Relaxed structures: CoNiGe2

Films of CoNiGe2 with (100) faces were cut to different thicknesses. Each has the bulk's composition, and bare surfaces. Indices refer to the conventional cell of the ordered crystal (Pmn21). The in-plane lattice was held at the bulk's, and all atoms relaxed.

The (100) surface of CoNiGe2 (Pmn21), 3.4 Å film, relaxed in PBE (GPAW):
8
Lattice="5.3209 0 0 0 5.9538 0 0 0 14.7014" pbc="T T F"
Ge 2.661 0 6.178
Ge 0 2.977 6.177
Co 1.33 1.488 7.351
Ni 3.991 1.489 7.351
Ni 1.33 4.465 7.351
Co 3.991 4.465 7.351
Ge 0 0 8.524
Ge 2.66 2.977 8.524

The (100) surface of CoNiGe2 (Pmn21), 5.1 Å film, relaxed in PBE (GPAW):
12
Lattice="5.3209 0 0 0 5.9538 0 0 0 16.4028" pbc="T T F"
Ni 3.912 1.747 6.545
Ge 2.953 5.54 6.532
Ge 0.316 3.319 6.606
Co 1.305 1.218 6.714
Ge 4.989 0.491 8.201
Ge 2.453 2.556 8.201
Co 4.051 4.216 8.201
Ni 1.358 4.812 8.201
Co 1.305 1.218 9.689
Ge 0.316 3.319 9.796
Ni 3.912 1.747 9.858
Ge 2.953 5.54 9.871

The (100) surface of CoNiGe2 (Pmn21), 6.8 Å film, relaxed in PBE (GPAW):
16
Lattice="5.3209 0 0 0 5.9538 0 0 0 18.1042" pbc="T T F"
Ge 0.312 3.3 6.545
Ge 2.988 5.571 6.492
Ni 3.904 1.762 6.627
Co 1.282 1.199 6.718
Co 4.024 4.195 8.107
Ni 1.357 4.789 8.077
Ge 5.014 0.494 8.265
Ge 2.399 2.506 8.261
Ge 0.307 3.471 9.839
Ge 2.922 5.483 9.843
Co 1.296 1.218 9.997
Ni 3.963 1.812 10.027
Co 4.039 4.176 11.387
Ni 1.416 4.739 11.478
Ge 5.009 0.323 11.559
Ge 2.333 2.594 11.612
